Relaxed structures: In3GaO6

In In3GaO6, one In atom in 12 (site 3 of 3) was replaced by Zn or Sn. All runs used one cell of 40 atoms, in which the atoms and the lattice relaxed.

Zn substituting for In (site 3 of 3) in In3GaO6 (R3), 1 in 12, spin-polarized, relaxed in PBE (VASP):
{"group": "R3", "cell": {"a": 10.87, "c": 14.426}, "sites": [["Ga", "3a", 0, 0, 0.3491], ["Ga", "9b", 0.1675, 0.8323, 0.6874], ["In", "3a", 0, 0, 0.6415], ["In", "3a", 0, 0, 0.8578], ["In", "9b", 0.0013, 0.5006, 0.1393], ["In", "9b", 0.0022, 0.5004, 0.6434], ["In", "9b", 0.0062, 0.5032, 0.8573], ["O", "9b", 0.0043, 0.3592, 0.2544], ["O", "9b", 0.0049, 0.1805, 0.0828], ["O", "9b", 0.0056, 0.6856, 0.082], ["O", "9b", 0.0146, 0.1621, 0.749], ["O", "9b", 0.019, 0.8272, 0.5871], ["O", "9b", 0.1421, 0.1409, 0.2533], ["O", "9b", 0.17, 0.6924, 0.5868], ["O", "9b", 0.1722, 0.0195, 0.415], ["Zn", "3a", 0, 0, 0.1383]]}

Sn substituting for In (site 3 of 3) in In3GaO6 (R3), 1 in 12, relaxed in PBE (VASP):
{"group": "R3", "cell": {"a": 10.943, "c": 14.475}, "sites": [["Ga", "3a", 0, 0, 0.3569], ["Ga", "9b", 0.1647, 0.8313, 0.6854], ["In", "3a", 0, 0, 0.6441], ["In", "3a", 0, 0, 0.859], ["In", "9b", 0.1665, 0.8329, 0.975], ["In", "9b", 0.1674, 0.3351, 0.4719], ["In", "9b", 0.1681, 0.3368, 0.1917], ["O", "9b", 0.0025, 0.3581, 0.255], ["O", "9b", 0.0038, 0.1777, 0.084], ["O", "9b", 0.0039, 0.8612, 0.2506], ["O", "9b", 0.0076, 0.6863, 0.0809], ["O", "9b", 0.0165, 0.1633, 0.7494], ["O", "9b", 0.0228, 0.8313, 0.5869], ["O", "9b", 0.1692, 0.6916, 0.5871], ["O", "9b", 0.1731, 0.0194, 0.4143], ["Sn", "3a", 0, 0, 0.1437]]}
